Relaxed structures: Ga2SeS

Shear strain was applied to Ga2SeS between [1-100] and [0001]. The strain is the decrease of the right angle between them, in hundredths of a radian. Indices refer to the conventional cell of the ordered crystal (R3m). Only the atoms relaxed in the strained cells.

Ga2SeS (R3m), relaxed in PBE+D3(BJ) (VASP):
{"group": "R3m", "cell": {"a": 3.682, "c": 23.43}, "sites": [["Ga", "3a", 0, 0, 0.0506], ["Ga", "3a", 0, 0, 0.9462], ["S", "3a", 0, 0, 0.5681], ["Se", "3a", 0, 0, 0.7691]]}

Ga2SeS (R3m), relaxed in r2SCAN+D3(BJ) (GPAW):
{"group": "R3m", "cell": {"a": 3.674, "c": 23.649}, "sites": [["Ga", "3a", 0, 0, 0.0529], ["Ga", "3a", 0, 0, 0.9501], ["S", "3a", 0, 0, 0.4302], ["Se", "3a", 0, 0, 0.2329]]}

Ga2SeS (R3m), +1.12% shear strain between [1-100] and [0001], relaxed in PBE+D3(BJ) (VASP):
{"group": "Cm", "cell": {"a": 6.377, "b": 3.682, "c": 8.071, "beta": 104.63}, "sites": [["Ga", "2a", 0.0524, 0, 0.1613], ["Ga", "2a", 0.4507, 0.5, 0.8483], ["S", "2a", 0.4288, 0, 0.2958], ["Se", "2a", 0.2342, 0, 0.6926]]}

Ga2SeS (R3m), +1.12% shear strain between [1-100] and [0001], relaxed in r2SCAN+D3(BJ) (GPAW):
{"group": "Cm", "cell": {"a": 6.363, "b": 3.673, "c": 8.14, "beta": 104.46}, "sites": [["Ga", "2a", 0.0511, 0, 0.1586], ["Ga", "2a", 0.4517, 0.5, 0.8501], ["S", "2a", 0.4267, 0, 0.2907], ["Se", "2a", 0.2364, 0, 0.6986]]}

Ga2SeS (R3m), +2.25% shear strain between [1-100] and [0001], relaxed in PBE+D3(BJ) (VASP):
{"group": "Cm", "cell": {"a": 6.378, "b": 3.682, "c": 8.048, "beta": 104.02}, "sites": [["Ga", "2a", 0.0508, 0, 0.1613], ["Ga", "2a", 0.4522, 0.5, 0.8483], ["S", "2a", 0.4254, 0, 0.2958], ["Se", "2a", 0.2376, 0, 0.6927]]}

Ga2SeS (R3m), +2.25% shear strain between [1-100] and [0001], relaxed in r2SCAN+D3(BJ) (GPAW):
{"group": "Cm", "cell": {"a": 6.363, "b": 3.673, "c": 8.117, "beta": 103.85}, "sites": [["Ga", "2a", 0.0495, 0, 0.1586], ["Ga", "2a", 0.4532, 0.5, 0.8501], ["S", "2a", 0.4234, 0, 0.2907], ["Se", "2a", 0.2399, 0, 0.6986]]}

Ga2SeS (R3m), +3.38% shear strain between [1-100] and [0001], relaxed in PBE+D3(BJ) (VASP):
{"group": "Cm", "cell": {"a": 6.378, "b": 3.682, "c": 8.025, "beta": 103.42}, "sites": [["Ga", "2a", 0.0492, 0, 0.1613], ["Ga", "2a", 0.4536, 0.5, 0.8483], ["S", "2a", 0.4222, 0, 0.2957], ["Se", "2a", 0.241, 0, 0.6927]]}

Ga2SeS (R3m), +3.38% shear strain between [1-100] and [0001], relaxed in r2SCAN+D3(BJ) (GPAW):
{"group": "Cm", "cell": {"a": 6.363, "b": 3.673, "c": 8.095, "beta": 103.25}, "sites": [["Ga", "2a", 0.048, 0, 0.1586], ["Ga", "2a", 0.4546, 0.5, 0.8502], ["S", "2a", 0.4201, 0, 0.2906], ["Se", "2a", 0.2433, 0, 0.6986]]}
